Crystal record: Ag2CoV2O7 (P-421m)

The starting structure is that of Na2ZnV2O7 (P-421m), with Zn replaced by Co, and Na replaced by Ag.

Method
VASP relaxed the atoms and the lattice in PBE+U, with PBE PAW potentials (O, V_pv, Co, Ag), a 520 eV cutoff, Gaussian smearing of 0.05 eV, U = 3.25 eV on V d, U = 3.32 eV on Co d and 3×3×5 k-points along the computed cell's own vectors. r2SCAN was run once at that geometry, with no U, from the same starting spins. The spins are collinear and spin–orbit coupling is left out, so no moment has an orbital part. An atom's moment is the part within a sphere round it, so the atoms' moments needn't add up to the cell's. In a test, such moments on V to Ni lay typically 0.2 to 0.4 μB from measured ordered moments. In a test, a search of spin orders like the one below ended with antiparallel spins for three in four known antiferromagnets, and with parallel ones for seven in eight ferromagnets.

Computing times, on virtual CPUs of a shared Intel Xeon server
Method | k-points | Work | Runs | Total CPU time
PBE+U (VASP) | 3×3×5 | 1 cell of 24 atoms, relaxed | 23 | 7.3 h
r2SCAN (VASP) | 3×3×5 | 1 cell of 24 atoms, fixed geometry | 1 | 49 min
A total includes any relaxation, mostly from another method's geometry, and further runs for band edges, spin states, other properties or references, whose cells and meshes can differ.

The PBE+U formation energy is against the pure elements, each relaxed by the same method but with no U on V or Co. It includes the fitted corrections of Wang et al. (2021) that the Materials Project uses: −0.687 eV for each O, −1.700 eV for each V and −1.638 eV for each Co. In a test on known compounds, such values lay typically 0.05 eV per atom from measured enthalpies, and over 0.18 in one case of ten. It doesn't show whether the crystal is stable against other compounds.

Structure
The crystal is tetragonal, P-421m (No. 113), with a = 8.541 Å, c = 5.227 Å. These and the sites are of the conventional cell, and the computed one has 24 atoms.

Element | Site | Position | Spin moment in PBE+U (μB) | Spin moment in r2SCAN (μB)
O | 4e | 0.1283, 0.6283, 0.2187 | 0.01 | 0.02
O | 2c | 1/2, 0, 0.2393 | 0.00 | 0.00
O | 8f | 0.1681, 0.0948, 0.1991 | 0.03 | 0.05
V | 4e | 0.3577, 0.1423, 0.1024 | 0.04 | 0.01
Co | 2a | 0, 0, 0 | 2.68 | 2.63
Ag | 4e | 0.1386, 0.3614, 0.3967 | 0.00 | 0.01

Results
Net spin moment of the 24-atom cell: PBE+U gives 6.00 μB, r2SCAN gives 5.98 μB
Formation energy: PBE+U gives −1.653 eV/atom
Volume: PBE+U gives 15.89 Å³ per atom

In PBE+U the state given has parallel spins, and a gap at the computed k-points. Its spins started with sizes of 3 μB on V and 4 μB on Co. The crystal was first relaxed from a start with parallel spins, and one other pattern of signs was then tried at that geometry. The first state is the one given. The other had antiparallel spins that cancel, and lay within 1 meV per atom of Co of it, above or below. So small a difference leaves the true order open. The relaxation kept the symmetry of the atoms and their starting spins. Any distortions of under 0.02 Å were then averaged out.